Relaxed structures: ScO2

The crystal structure of ScO2 was changed from C2/m to rutile, anatase or fluorite. The composition was held, and the atoms and the lattice relaxed within each structure's symmetry.

ScO2 (C2/m), relaxed in r2SCAN (our DFT code):
{"group": "C2/m", "cell": {"a": 6.569, "b": 3.368, "c": 5.745, "beta": 95.8}, "sites": [["O", "4i", 0.0988, 0.5, 0.4548], ["O", "4i", 0.1426, 0, 0.8536], ["Sc", "4i", 0.1784, 0, 0.2254]]}

ScO2 (C2/m), relaxed in LDA (VASP):
{"group": "C2/m", "cell": {"a": 6.514, "b": 3.325, "c": 5.643, "beta": 95.86}, "sites": [["O", "4i", 0.099, 0.5, 0.4544], ["O", "4i", 0.1421, 0, 0.8519], ["Sc", "4i", 0.1777, 0, 0.2256]]}

ScO2 (C2/m), relaxed in vdW-DF2 (VASP):
{"group": "C2/m", "cell": {"a": 6.7, "b": 3.441, "c": 5.899, "beta": 95.73}, "sites": [["O", "4i", 0.1017, 0.5, 0.4541], ["O", "4i", 0.1426, 0, 0.8549], ["Sc", "4i", 0.1785, 0, 0.2253]]}

ScO2 (C2/m), relaxed in r2SCAN+rVV10 (our DFT code):
{"group": "C2/m", "cell": {"a": 6.559, "b": 3.357, "c": 5.728, "beta": 95.82}, "sites": [["O", "4i", 0.0991, 0.5, 0.4545], ["O", "4i", 0.1424, 0, 0.8532], ["Sc", "4i", 0.1783, 0, 0.2255]]}

ScO2 (C2/m), relaxed in HISS (our DFT code):
{"group": "C2/m", "cell": {"a": 6.538, "b": 3.351, "c": 5.73, "beta": 95.76}, "sites": [["O", "4i", 0.0965, 0.5, 0.4559], ["O", "4i", 0.1429, 0, 0.8542], ["Sc", "4i", 0.1788, 0, 0.2261]]}

ScO2 (P42/mnm), relaxed in r2SCAN (our DFT code):
{"group": "P4_2/mnm", "cell": {"a": 4.851, "c": 3.218}, "sites": [["O", "4f", 0.1978, 0.8022, 0.5], ["Sc", "2a", 0, 0, 0]]}

ScO2 (P42/mnm), relaxed in PBEsol (our DFT code):
{"group": "P4_2/mnm", "cell": {"a": 4.823, "c": 3.204}, "sites": [["O", "4f", 0.1973, 0.8027, 0.5], ["Sc", "2a", 0, 0, 0]]}

ScO2 (P42/mnm), relaxed in LDA (VASP):
{"group": "P4_2/mnm", "cell": {"a": 4.779, "c": 3.183}, "sites": [["O", "4f", 0.1972, 0.8028, 0.5], ["Sc", "2a", 0, 0, 0]]}

ScO2 (P42/mnm), relaxed in vdW-DF2 (VASP):
{"group": "P4_2/mnm", "cell": {"a": 4.953, "c": 3.275}, "sites": [["O", "4f", 0.1983, 0.8017, 0.5], ["Sc", "2a", 0, 0, 0]]}

ScO2 (P42/mnm), relaxed in r2SCAN+rVV10 (our DFT code):
{"group": "P4_2/mnm", "cell": {"a": 4.836, "c": 3.212}, "sites": [["O", "4f", 0.1978, 0.8022, 0.5], ["Sc", "2a", 0, 0, 0]]}

ScO2 (P42/mnm), relaxed in HSE06 (our DFT code):
{"group": "P4_2/mnm", "cell": {"a": 4.862, "c": 3.211}, "sites": [["O", "4f", 0.1983, 0.8017, 0.5], ["Sc", "2a", 0, 0, 0]]}

ScO2 (P42/mnm), relaxed in HISS (our DFT code):
{"group": "P4_2/mnm", "cell": {"a": 4.85, "c": 3.207}, "sites": [["O", "4f", 0.1981, 0.8019, 0.5], ["Sc", "2a", 0, 0, 0]]}

ScO2 (I41/amd), unstable to distortion according to a learned potential, relaxed in r2SCAN (our DFT code):
{"group": "I4_1/amd", "origin": 2, "cell": {"a": 4.045, "c": 10.185}, "sites": [["O", "8e", 0, 0.25, 0.0868], ["Sc", "4a", 0, 0.25, 0.875]]}

ScO2 (I41/amd), unstable to distortion according to a learned potential, relaxed in PBEsol (our DFT code):
{"group": "I4_1/amd", "origin": 2, "cell": {"a": 4.024, "c": 10.145}, "sites": [["O", "8e", 0, 0.25, 0.0857], ["Sc", "4a", 0, 0.25, 0.875]]}

ScO2 (I41/amd), unstable to distortion according to a learned potential, relaxed in LDA (VASP):
{"group": "I4_1/amd", "origin": 2, "cell": {"a": 3.996, "c": 10.019}, "sites": [["O", "8e", 0, 0.25, 0.0862], ["Sc", "4a", 0, 0.25, 0.875]]}

ScO2 (I41/amd), unstable to distortion according to a learned potential, relaxed in vdW-DF2 (VASP):
{"group": "I4_1/amd", "origin": 2, "cell": {"a": 4.118, "c": 10.425}, "sites": [["O", "8e", 0, 0.25, 0.0867], ["Sc", "4a", 0, 0.25, 0.875]]}

ScO2 (I41/amd), unstable to distortion according to a learned potential, relaxed in r2SCAN+rVV10 (our DFT code):
{"group": "I4_1/amd", "origin": 2, "cell": {"a": 4.04, "c": 10.116}, "sites": [["O", "8e", 0, 0.25, 0.0877], ["Sc", "4a", 0, 0.25, 0.875]]}

ScO2 (I41/amd), unstable to distortion according to a learned potential, relaxed in HSE06 (our DFT code):
{"group": "I4_1/amd", "origin": 2, "cell": {"a": 4.04, "c": 10.237}, "sites": [["O", "8e", 0, 0.25, 0.0877], ["Sc", "4a", 0, 0.25, 0.875]]}

ScO2 (I41/amd), unstable to distortion according to a learned potential, relaxed in HISS (our DFT code):
{"group": "I4_1/amd", "origin": 2, "cell": {"a": 4.032, "c": 10.214}, "sites": [["O", "8e", 0, 0.25, 0.0876], ["Sc", "4a", 0, 0.25, 0.875]]}

ScO2 (Fm-3m), unstable to distortion according to a learned potential, relaxed in r2SCAN (our DFT code):
{"group": "Fm-3m", "cell": {"a": 5.055}, "sites": [["O", "8c", 0.25, 0.25, 0.25], ["Sc", "4a", 0, 0, 0]]}

ScO2 (Fm-3m), unstable to distortion according to a learned potential, relaxed in PBEsol (our DFT code):
{"group": "Fm-3m", "cell": {"a": 5.027}, "sites": [["O", "8c", 0.25, 0.25, 0.25], ["Sc", "4a", 0, 0, 0]]}

ScO2 (Fm-3m), unstable to distortion according to a learned potential, relaxed in LDA (VASP):
{"group": "Fm-3m", "cell": {"a": 4.984}, "sites": [["O", "8c", 0.25, 0.25, 0.25], ["Sc", "4a", 0, 0, 0]]}

ScO2 (Fm-3m), unstable to distortion according to a learned potential, relaxed in vdW-DF2 (VASP):
{"group": "Fm-3m", "cell": {"a": 5.17}, "sites": [["O", "8c", 0.25, 0.25, 0.25], ["Sc", "4a", 0, 0, 0]]}

ScO2 (Fm-3m), unstable to distortion according to a learned potential, relaxed in r2SCAN+rVV10 (our DFT code):
{"group": "Fm-3m", "cell": {"a": 5.042}, "sites": [["O", "8c", 0.25, 0.25, 0.25], ["Sc", "4a", 0, 0, 0]]}

ScO2 (Fm-3m), unstable to distortion according to a learned potential, relaxed in HSE06 (our DFT code):
{"group": "Fm-3m", "cell": {"a": 5.05}, "sites": [["O", "8c", 0.25, 0.25, 0.25], ["Sc", "4a", 0, 0, 0]]}
